RbK2Ni3F9 (P63/mmc)

The starting structure is that of RbNiF3 (P63/mmc), with the Rb on one of its sites replaced by K.

Method
VASP relaxed the atoms and the lattice in PBE+U, with PBE PAW potentials (F, K_sv, Ni_pv, Rb_sv), a 520 eV cutoff, Gaussian smearing of 0.05 eV, U = 6.2 eV on Ni d and 5×5×2 k-points along the computed cell's own vectors. r2SCAN was run once at that geometry, with no U, from the same starting spins. The spins are collinear and spin–orbit coupling is left out, so no moment has an orbital part. An atom's moment is the part within a sphere round it, so the atoms' moments needn't add up to the cell's. In a test, such moments on V to Ni lay typically 0.2 to 0.4 μB from measured ordered moments. In a test, a search of spin orders like the one below ended with antiparallel spins for three in four known antiferromagnets, and with parallel ones for seven in eight ferromagnets.

Computing times, on virtual CPUs of a shared Intel Xeon server
Method | k-points | Work | Runs | Total CPU time
PBE+U (VASP) | 5×5×2 | 1 cell of 30 atoms, relaxed | 6 | 5.9 h
r2SCAN (VASP) | 5×5×2 | 1 cell of 30 atoms, fixed geometry | 1 | 3.1 h
A total includes any relaxation, mostly from another method's geometry, and further runs for band edges, spin states, other properties or references, whose cells and meshes can differ.

The PBE+U formation energy is against the pure elements, each relaxed by the same method but with no U on Ni. It includes the fitted corrections of Wang et al. (2021) that the Materials Project uses: −0.462 eV for each F and −2.541 eV for each Ni. In a test on known compounds, such values lay typically 0.05 eV per atom from measured enthalpies, and over 0.18 in one case of ten. It doesn't show whether the crystal is stable against other compounds.

Structure
The crystal is hexagonal (P63/mmc). Its 30-atom cell in POSCAR format:
RbK2Ni3F9
1.0
5.8437 0 0
-2.9218 5.0608 0
0 0 14.3969
F K Ni Rb
18 4 6 2
Direct
0.1668 0.3336 0.921
0.6664 0.8332 0.921
0.1668 0.8332 0.921
0.8332 0.1668 0.421
0.3336 0.1668 0.079
0.8332 0.6664 0.421
0.3336 0.1668 0.421
0.1668 0.3336 0.579
0.1668 0.8332 0.579
0.8332 0.1668 0.079
0.8332 0.6664 0.079
0.6664 0.8332 0.579
0.0294 0.5147 0.75
0.5147 0.0294 0.25
0.5147 0.4853 0.25
0.4853 0.5147 0.75
0.4853 0.9706 0.75
0.9706 0.4853 0.25
0.6667 0.3333 0.9059
0.3333 0.6667 0.4059
0.3333 0.6667 0.0941
0.6667 0.3333 0.5941
0.6667 0.3333 0.1554
0.3333 0.6667 0.6554
0.3333 0.6667 0.8446
0.6667 0.3333 0.3446
0 0 0
0 0 0.5
0 0 0.25
0 0 0.75

Spin moments in μB, in the same order of atoms:
PBE+U: 0.00 0.00 0.00 0.00 0.00 0.00 0.00 0.00 0.00 0.00 0.00 0.00 0.00 0.00 0.00 0.00 0.00 0.00 0.00 0.00 0.00 0.00 1.82 −1.82 1.82 −1.82 −1.83 1.83 0.00 0.00
r2SCAN: 0.00 0.00 0.00 0.00 0.00 0.00 0.00 0.00 0.00 0.00 0.00 0.00 0.00 0.00 0.00 0.00 0.00 0.00 0.00 0.00 0.00 0.00 1.74 −1.74 1.74 −1.74 −1.73 1.73 0.00 0.00

Results
Net spin moment of the 30-atom cell: PBE+U gives 0.00 μB, r2SCAN gives 0.00 μB
Formation energy: PBE+U gives −2.655 eV/atom
Volume: PBE+U gives 14.19 Å³ per atom

In PBE+U the state given has antiparallel spins that cancel, and a gap at the computed k-points. Its spins started with sizes of 3 μB on Ni. The crystal was first relaxed from a start with parallel spins, and two other patterns of signs were then tried at that geometry. The lower lay 29 meV per atom of Ni below the first state, so it was relaxed in its turn and is the one given. The first had parallel spins, with a net moment of 12.00 μB for this cell. An order that wasn't tried may lie lower. The relaxation kept the symmetry of the atoms and their starting spins. Any distortions of under 0.02 Å were then averaged out.